Relaxed structures: TiNiCu4Al2

The amount of Ge in strained TiNiCu4Al2 was varied, by putting it in place of one Al atom (next to 2 Al, 8 Cu and 2 Ti) in cells of 32 and 16 atoms. In each cell the atoms and the lattice normal to the strained plane relaxed.

TiNiCu4Al2 (Pmmm), under +1% of biaxial strain in the (010) plane ({100} on the underlying tetragonal axes), relaxed in PBEsol (our DFT code):
{"group": "Pmmm", "cell": {"a": 3.491, "b": 5.26, "c": 5.533}, "sites": [["Al", "1a", 0, 0, 0], ["Al", "1e", 0, 0.5, 0], ["Cu", "4v", 0.5, 0.2576, 0.2533], ["Ni", "1g", 0, 0.5, 0.5], ["Ti", "1c", 0, 0, 0.5]]}

TiNiCu4Al2 (Pmmm), under +1% of biaxial strain in the (010) plane ({100} on the underlying tetragonal axes), relaxed in r2SCAN (VASP):
{"group": "Pmmm", "cell": {"a": 3.491, "b": 5.296, "c": 5.533}, "sites": [["Al", "1a", 0, 0, 0], ["Al", "1e", 0, 0.5, 0], ["Cu", "4v", 0.5, 0.258, 0.2518], ["Ni", "1g", 0, 0.5, 0.5], ["Ti", "1c", 0, 0, 0.5]]}

TiNiCu4Al2 (Pmmm), under +1% of biaxial strain in the (010) plane ({100} on the underlying tetragonal axes), relaxed in MS-B86bl (VASP):
{"group": "Pmmm", "cell": {"a": 3.491, "b": 5.33, "c": 5.533}, "sites": [["Al", "1a", 0, 0, 0], ["Al", "1e", 0, 0.5, 0], ["Cu", "4v", 0.5, 0.2588, 0.2541], ["Ni", "1g", 0, 0.5, 0.5], ["Ti", "1c", 0, 0, 0.5]]}

TiNiCu4Al2 (Pmmm), under +1% of biaxial strain in the (010) plane ({100} on the underlying tetragonal axes), relaxed in HSE06 (our DFT code):
{"group": "Pmmm", "cell": {"a": 3.491, "b": 5.355, "c": 5.533}, "sites": [["Al", "1a", 0, 0, 0], ["Al", "1e", 0, 0.5, 0], ["Cu", "4v", 0.5, 0.2581, 0.2519], ["Ni", "1g", 0, 0.5, 0.5], ["Ti", "1c", 0, 0, 0.5]]}

TiNiCu4Al2 (Pmmm), under +1% of biaxial strain in the (010) plane ({100} on the underlying tetragonal axes), relaxed in LDA (CP2K):
{"group": "Pmmm", "cell": {"a": 3.491, "b": 5.147, "c": 5.533}, "sites": [["Al", "1a", 0, 0, 0], ["Al", "1e", 0, 0.5, 0], ["Cu", "4v", 0.5, 0.2569, 0.2522], ["Ni", "1g", 0, 0.5, 0.5], ["Ti", "1c", 0, 0, 0.5]]}

Ge substituting for Al (next to 2 Al, 8 Cu and 2 Ti) in TiNiCu4Al2 (Pmmm), under +1% of biaxial strain in the (010) plane ({100} on the underlying tetragonal axes), 12.5% Ge, relaxed in PBEsol (our DFT code):
{"group": "Fmmm", "cell": {"a": 10.554, "b": 11.066, "c": 13.965}, "sites": [["Al", "4b", 0, 0, 0.5], ["Al", "8d", 0.25, 0, 0.25], ["Al", "8g", 0.2487, 0, 0], ["Al", "8i", 0, 0, 0.2542], ["Cu", "32p", 0.1288, 0.1284, 0.3768], ["Cu", "32p", 0.1307, 0.1261, 0.1283], ["Ge", "4a", 0, 0, 0], ["Ni", "8e", 0.25, 0.25, 0], ["Ni", "8f", 0.25, 0.25, 0.25], ["Ti", "8c", 0, 0.25, 0.25], ["Ti", "8h", 0, 0.2422, 0]]}

Ge substituting for Al (next to 2 Al, 8 Cu and 2 Ti) in TiNiCu4Al2 (Pmmm), under +1% of biaxial strain in the (010) plane ({100} on the underlying tetragonal axes), 12.5% Ge, relaxed in r2SCAN (VASP):
{"group": "Fmmm", "cell": {"a": 10.628, "b": 11.066, "c": 13.965}, "sites": [["Al", "4b", 0, 0, 0.5], ["Al", "8d", 0.25, 0, 0.25], ["Al", "8g", 0.2484, 0, 0], ["Al", "8i", 0, 0, 0.255], ["Cu", "32p", 0.1292, 0.1276, 0.377], ["Cu", "32p", 0.131, 0.1253, 0.1286], ["Ge", "4a", 0, 0, 0], ["Ni", "8e", 0.25, 0.25, 0], ["Ni", "8f", 0.25, 0.25, 0.25], ["Ti", "8c", 0, 0.25, 0.25], ["Ti", "8h", 0, 0.2419, 0]]}

Ge substituting for Al (next to 2 Al, 8 Cu and 2 Ti) in TiNiCu4Al2 (Pmmm), under +1% of biaxial strain in the (010) plane ({100} on the underlying tetragonal axes), 12.5% Ge, relaxed in HSE06 (our DFT code):
{"group": "Fmmm", "cell": {"a": 10.753, "b": 11.066, "c": 13.965}, "sites": [["Al", "4b", 0, 0, 0.5], ["Al", "8d", 0.25, 0, 0.25], ["Al", "8g", 0.2488, 0, 0], ["Al", "8i", 0, 0, 0.2552], ["Cu", "32p", 0.1291, 0.1281, 0.3772], ["Cu", "32p", 0.1313, 0.1249, 0.1287], ["Ge", "4a", 0, 0, 0], ["Ni", "8e", 0.25, 0.25, 0], ["Ni", "8f", 0.25, 0.25, 0.25], ["Ti", "8c", 0, 0.25, 0.25], ["Ti", "8h", 0, 0.2408, 0]]}

Ge substituting for Al (next to 2 Al, 8 Cu and 2 Ti) in TiNiCu4Al2 (Pmmm), under +1% of biaxial strain in the (010) plane ({100} on the underlying tetragonal axes), 25% Ge, relaxed in PBEsol (our DFT code):
{"group": "Fmmm", "cell": {"a": 6.983, "b": 10.61, "c": 11.066}, "sites": [["Al", "4b", 0, 0, 0.5], ["Al", "8h", 0, 0.2462, 0], ["Cu", "32p", 0.2405, 0.1309, 0.3719], ["Ge", "4a", 0, 0, 0], ["Ni", "8c", 0, 0.25, 0.25], ["Ti", "8i", 0, 0, 0.2411]]}

Ge substituting for Al (next to 2 Al, 8 Cu and 2 Ti) in TiNiCu4Al2 (Pmmm), under +1% of biaxial strain in the (010) plane ({100} on the underlying tetragonal axes), 25% Ge, relaxed in r2SCAN (VASP):
{"group": "Fmmm", "cell": {"a": 6.983, "b": 10.696, "c": 11.066}, "sites": [["Al", "4b", 0, 0, 0.5], ["Al", "8h", 0, 0.2458, 0], ["Cu", "32p", 0.2398, 0.1313, 0.3726], ["Ge", "4a", 0, 0, 0], ["Ni", "8c", 0, 0.25, 0.25], ["Ti", "8i", 0, 0, 0.2406]]}

Ge substituting for Al (next to 2 Al, 8 Cu and 2 Ti) in TiNiCu4Al2 (Pmmm), under +1% of biaxial strain in the (010) plane ({100} on the underlying tetragonal axes), 25% Ge, relaxed in MS-B86bl (VASP):
{"group": "Fmmm", "cell": {"a": 6.983, "b": 10.753, "c": 11.066}, "sites": [["Al", "4b", 0, 0, 0.5], ["Al", "8h", 0, 0.2459, 0], ["Cu", "32p", 0.2407, 0.1316, 0.3723], ["Ge", "4a", 0, 0, 0], ["Ni", "8c", 0, 0.25, 0.25], ["Ti", "8i", 0, 0, 0.2412]]}

Ge substituting for Al (next to 2 Al, 8 Cu and 2 Ti) in TiNiCu4Al2 (Pmmm), under +1% of biaxial strain in the (010) plane ({100} on the underlying tetragonal axes), 25% Ge, relaxed in HSE06 (our DFT code):
{"group": "Fmmm", "cell": {"a": 6.983, "b": 10.857, "c": 11.066}, "sites": [["Al", "4b", 0, 0, 0.5], ["Al", "8h", 0, 0.2455, 0], ["Cu", "32p", 0.2393, 0.132, 0.3725], ["Ge", "4a", 0, 0, 0], ["Ni", "8c", 0, 0.25, 0.25], ["Ti", "8i", 0, 0, 0.2389]]}

Ge substituting for Al (next to 2 Al, 8 Cu and 2 Ti) in TiNiCu4Al2 (Pmmm), under +1% of biaxial strain in the (010) plane ({100} on the underlying tetragonal axes), 25% Ge, relaxed in LDA (CP2K):
{"group": "Fmmm", "cell": {"a": 6.983, "b": 10.352, "c": 11.066}, "sites": [["Al", "4b", 0, 0, 0.5], ["Al", "8h", 0, 0.2455, 0], ["Cu", "32p", 0.2393, 0.1303, 0.3724], ["Ge", "4a", 0, 0, 0], ["Ni", "8c", 0, 0.25, 0.25], ["Ti", "8i", 0, 0, 0.2405]]}
